Relaxed structures: Y4SnPTe2

In Y4SnPTe2, one Te atom in 8 (site 1 of 2) was replaced by S, Se or I. All runs used one cell of 32 atoms, in which the atoms and the lattice relaxed.

Y4SnPTe2 (P2/m), relaxed in rMS-RPBEl (VASP):
{"group": "P2/m", "cell": {"a": 7.436, "b": 4.265, "c": 7.531, "beta": 109.04}, "sites": [["P", "1e", 0.5, 0.5, 0], ["Sn", "1a", 0, 0, 0], ["Te", "1f", 0, 0.5, 0.5], ["Te", "1g", 0.5, 0, 0.5], ["Y", "2m", 0.271, 0, 0.7816], ["Y", "2n", 0.254, 0.5, 0.2279]]}

Y4SnPTe2 (P2/m), relaxed in HSE06 (our DFT code):
{"group": "P2/m", "cell": {"a": 7.395, "b": 4.252, "c": 7.489, "beta": 109.11}, "sites": [["P", "1e", 0.5, 0.5, 0], ["Sn", "1a", 0, 0, 0], ["Te", "1f", 0, 0.5, 0.5], ["Te", "1g", 0.5, 0, 0.5], ["Y", "2m", 0.2703, 0, 0.7808], ["Y", "2n", 0.2537, 0.5, 0.2277]]}

S substituting for Te (site 1 of 2) in Y4SnPTe2 (P2/m), 1 in 8, relaxed in r2SCAN (our DFT code):
{"group": "C2/m", "cell": {"a": 14.776, "b": 17.008, "c": 8.601, "beta": 124.98}, "sites": [["P", "2a", 0, 0, 0], ["P", "2b", 0, 0.5, 0], ["P", "4g", 0, 0.2528, 0], ["S", "2d", 0, 0.5, 0.5], ["Sn", "8j", 0.2496, 0.3749, 0.9987], ["Te", "2c", 0, 0, 0.5], ["Te", "4h", 0, 0.25, 0.5], ["Te", "8j", 0.2497, 0.3753, 0.5], ["Y", "4i", 0.2365, 0.5, 0.2267], ["Y", "4i", 0.2495, 0.5, 0.7587], ["Y", "8j", 0.0051, 0.3801, 0.7702], ["Y", "8j", 0.0053, 0.1249, 0.7834], ["Y", "8j", 0.2357, 0.2506, 0.227]]}

S substituting for Te (site 1 of 2) in Y4SnPTe2 (P2/m), 1 in 8, relaxed in PBEsol (our DFT code):
{"group": "C2/m", "cell": {"a": 14.581, "b": 16.734, "c": 8.48, "beta": 125.06}, "sites": [["P", "2a", 0, 0, 0], ["P", "2b", 0, 0.5, 0], ["P", "4g", 0, 0.2536, 0], ["S", "2d", 0, 0.5, 0.5], ["Sn", "8j", 0.2498, 0.3749, 0.9992], ["Te", "2c", 0, 0, 0.5], ["Te", "4h", 0, 0.2498, 0.5], ["Te", "8j", 0.25, 0.3752, 0.5001], ["Y", "4i", 0.2365, 0.5, 0.2294], ["Y", "4i", 0.2493, 0.5, 0.756], ["Y", "8j", 0.0039, 0.3807, 0.7677], ["Y", "8j", 0.0042, 0.1253, 0.7822], ["Y", "8j", 0.2361, 0.2505, 0.2298]]}

S substituting for Te (site 1 of 2) in Y4SnPTe2 (P2/m), 1 in 8, relaxed in rMS-RPBEl (VASP):
{"group": "C2/m", "cell": {"a": 14.807, "b": 17.006, "c": 8.622, "beta": 125.01}, "sites": [["P", "2a", 0, 0, 0], ["P", "2b", 0, 0.5, 0], ["P", "4g", 0, 0.253, 0], ["S", "2d", 0, 0.5, 0.5], ["Sn", "8j", 0.2498, 0.3749, 0.9988], ["Te", "2c", 0, 0, 0.5], ["Te", "4h", 0, 0.2498, 0.5], ["Te", "8j", 0.2498, 0.3752, 0.4999], ["Y", "4i", 0.2363, 0.5, 0.227], ["Y", "4i", 0.2494, 0.5, 0.7579], ["Y", "8j", 0.0051, 0.38, 0.7707], ["Y", "8j", 0.0052, 0.125, 0.7839], ["Y", "8j", 0.2358, 0.2505, 0.2274]]}

S substituting for Te (site 1 of 2) in Y4SnPTe2 (P2/m), 1 in 8, relaxed in HSE06 (our DFT code):
{"group": "C2/m", "cell": {"a": 14.728, "b": 16.952, "c": 8.569, "beta": 124.99}, "sites": [["P", "2a", 0, 0, 0], ["P", "2b", 0, 0.5, 0], ["P", "4g", 0, 0.2529, 0], ["S", "2d", 0, 0.5, 0.5], ["Sn", "8j", 0.2496, 0.3749, 0.9988], ["Te", "2c", 0, 0, 0.5], ["Te", "4h", 0, 0.2499, 0.5], ["Te", "8j", 0.2498, 0.3752, 0.5], ["Y", "4i", 0.2364, 0.5, 0.2269], ["Y", "4i", 0.2495, 0.5, 0.7584], ["Y", "8j", 0.005, 0.3801, 0.7699], ["Y", "8j", 0.0053, 0.1249, 0.7832], ["Y", "8j", 0.2357, 0.2505, 0.2271]]}

Se substituting for Te (site 1 of 2) in Y4SnPTe2 (P2/m), 1 in 8, relaxed in r2SCAN (our DFT code):
{"group": "C2/m", "cell": {"a": 14.794, "b": 17.029, "c": 8.622, "beta": 124.94}, "sites": [["P", "2a", 0, 0, 0], ["P", "2b", 0, 0.5, 0], ["P", "4g", 0, 0.252, 0], ["Se", "2d", 0, 0.5, 0.5], ["Sn", "8j", 0.2499, 0.3749, 0.9994], ["Te", "2c", 0, 0, 0.5], ["Te", "4h", 0, 0.2501, 0.5], ["Te", "8j", 0.2497, 0.3752, 0.5], ["Y", "4i", 0.2369, 0.5, 0.2273], ["Y", "4i", 0.2445, 0, 0.2351], ["Y", "8j", 0.0052, 0.1251, 0.7824], ["Y", "8j", 0.0053, 0.3783, 0.7743], ["Y", "8j", 0.2362, 0.2503, 0.2272]]}

Se substituting for Te (site 1 of 2) in Y4SnPTe2 (P2/m), 1 in 8, relaxed in PBEsol (our DFT code):
{"group": "C2/m", "cell": {"a": 14.6, "b": 16.754, "c": 8.503, "beta": 125.03}, "sites": [["P", "2a", 0, 0, 0], ["P", "2b", 0, 0.5, 0], ["P", "4g", 0, 0.2524, 0], ["Se", "2d", 0, 0.5, 0.5], ["Sn", "8j", 0.25, 0.1251, 0.0003], ["Te", "2c", 0, 0, 0.5], ["Te", "4h", 0, 0.25, 0.5], ["Te", "8j", 0.2499, 0.3751, 0.5], ["Y", "4i", 0.237, 0.5, 0.2299], ["Y", "4i", 0.2447, 0, 0.2377], ["Y", "8j", 0.0041, 0.1253, 0.7811], ["Y", "8j", 0.0042, 0.3785, 0.7725], ["Y", "8j", 0.2365, 0.2503, 0.23]]}

Se substituting for Te (site 1 of 2) in Y4SnPTe2 (P2/m), 1 in 8, relaxed in rMS-RPBEl (VASP):
{"group": "C2/m", "cell": {"a": 14.827, "b": 17.026, "c": 8.644, "beta": 124.97}, "sites": [["P", "2a", 0, 0, 0], ["P", "2b", 0, 0.5, 0], ["P", "4g", 0, 0.2521, 0], ["Se", "2d", 0, 0.5, 0.5], ["Sn", "8j", 0.2499, 0.3749, 0.9994], ["Te", "2c", 0, 0, 0.5], ["Te", "4h", 0, 0.2499, 0.5], ["Te", "8j", 0.2498, 0.3751, 0.4999], ["Y", "4i", 0.2367, 0.5, 0.2274], ["Y", "4i", 0.2444, 0, 0.2357], ["Y", "8j", 0.0052, 0.1251, 0.783], ["Y", "8j", 0.0052, 0.378, 0.7748], ["Y", "8j", 0.2362, 0.2503, 0.2276]]}

Se substituting for Te (site 1 of 2) in Y4SnPTe2 (P2/m), 1 in 8, relaxed in HSE06 (our DFT code):
{"group": "C2/m", "cell": {"a": 14.747, "b": 16.974, "c": 8.59, "beta": 124.96}, "sites": [["P", "2a", 0, 0, 0], ["P", "2b", 0, 0.5, 0], ["P", "4g", 0, 0.252, 0], ["Se", "2d", 0, 0.5, 0.5], ["Sn", "8j", 0.2499, 0.3749, 0.9994], ["Te", "2c", 0, 0, 0.5], ["Te", "4h", 0, 0.25, 0.5], ["Te", "8j", 0.2498, 0.3752, 0.5], ["Y", "4i", 0.2369, 0.5, 0.2274], ["Y", "4i", 0.2444, 0, 0.2353], ["Y", "8j", 0.0052, 0.1251, 0.7822], ["Y", "8j", 0.0052, 0.3782, 0.7741], ["Y", "8j", 0.2362, 0.2503, 0.2273]]}

I substituting for Te (site 1 of 2) in Y4SnPTe2 (P2/m), 1 in 8, relaxed in r2SCAN (our DFT code):
{"group": "C2/m", "cell": {"a": 14.856, "b": 17.044, "c": 8.698, "beta": 124.9}, "sites": [["I", "2d", 0, 0.5, 0.5], ["P", "2a", 0, 0, 0], ["P", "2b", 0, 0.5, 0], ["P", "4g", 0, 0.2476, 0], ["Sn", "8j", 0.2491, 0.3754, 0.9986], ["Te", "2c", 0, 0, 0.5], ["Te", "4h", 0, 0.2512, 0.5], ["Te", "8j", 0.2486, 0.3756, 0.4997], ["Y", "4i", 0.2275, 0, 0.2176], ["Y", "4i", 0.2363, 0.5, 0.2266], ["Y", "8j", 0.0051, 0.1248, 0.78], ["Y", "8j", 0.0056, 0.3704, 0.791], ["Y", "8j", 0.238, 0.2497, 0.2283]]}

I substituting for Te (site 1 of 2) in Y4SnPTe2 (P2/m), 1 in 8, relaxed in PBEsol (our DFT code):
{"group": "C2/m", "cell": {"a": 14.669, "b": 16.76, "c": 8.579, "beta": 125.06}, "sites": [["I", "2d", 0, 0.5, 0.5], ["P", "2a", 0, 0, 0], ["P", "2b", 0, 0.5, 0], ["P", "4g", 0, 0.2475, 0], ["Sn", "8j", 0.2492, 0.3754, 0.9986], ["Te", "2c", 0, 0, 0.5], ["Te", "4h", 0, 0.251, 0.5], ["Te", "8j", 0.2488, 0.3755, 0.4997], ["Y", "4i", 0.2287, 0, 0.2213], ["Y", "4i", 0.2367, 0.5, 0.2296], ["Y", "8j", 0.0039, 0.1246, 0.7784], ["Y", "8j", 0.0044, 0.3707, 0.7889], ["Y", "8j", 0.2379, 0.2497, 0.2309]]}

I substituting for Te (site 1 of 2) in Y4SnPTe2 (P2/m), 1 in 8, relaxed in rMS-RPBEl (VASP):
{"group": "C2/m", "cell": {"a": 14.892, "b": 17.041, "c": 8.726, "beta": 124.94}, "sites": [["I", "2d", 0, 0.5, 0.5], ["P", "2a", 0, 0, 0], ["P", "2b", 0, 0.5, 0], ["P", "4g", 0, 0.2472, 0], ["Sn", "8j", 0.2494, 0.3753, 0.9988], ["Te", "2c", 0, 0, 0.5], ["Te", "4h", 0, 0.2511, 0.5], ["Te", "8j", 0.2485, 0.3756, 0.4996], ["Y", "4i", 0.2273, 0, 0.2174], ["Y", "4i", 0.2363, 0.5, 0.2269], ["Y", "8j", 0.005, 0.1245, 0.7804], ["Y", "8j", 0.0059, 0.37, 0.7921], ["Y", "8j", 0.2377, 0.2496, 0.2285]]}

I substituting for Te (site 1 of 2) in Y4SnPTe2 (P2/m), 1 in 8, relaxed in HSE06 (our DFT code):
{"group": "C2/m", "cell": {"a": 14.81, "b": 16.986, "c": 8.665, "beta": 124.94}, "sites": [["I", "2d", 0, 0.5, 0.5], ["P", "2a", 0, 0, 0], ["P", "2b", 0, 0.5, 0], ["P", "4g", 0, 0.2475, 0], ["Sn", "8j", 0.2491, 0.3754, 0.9985], ["Te", "2c", 0, 0, 0.5], ["Te", "4h", 0, 0.2512, 0.5], ["Te", "8j", 0.2486, 0.3756, 0.4997], ["Y", "4i", 0.2277, 0, 0.2178], ["Y", "4i", 0.2364, 0.5, 0.2269], ["Y", "8j", 0.005, 0.1247, 0.7797], ["Y", "8j", 0.0055, 0.3704, 0.7906], ["Y", "8j", 0.2379, 0.2497, 0.2285]]}
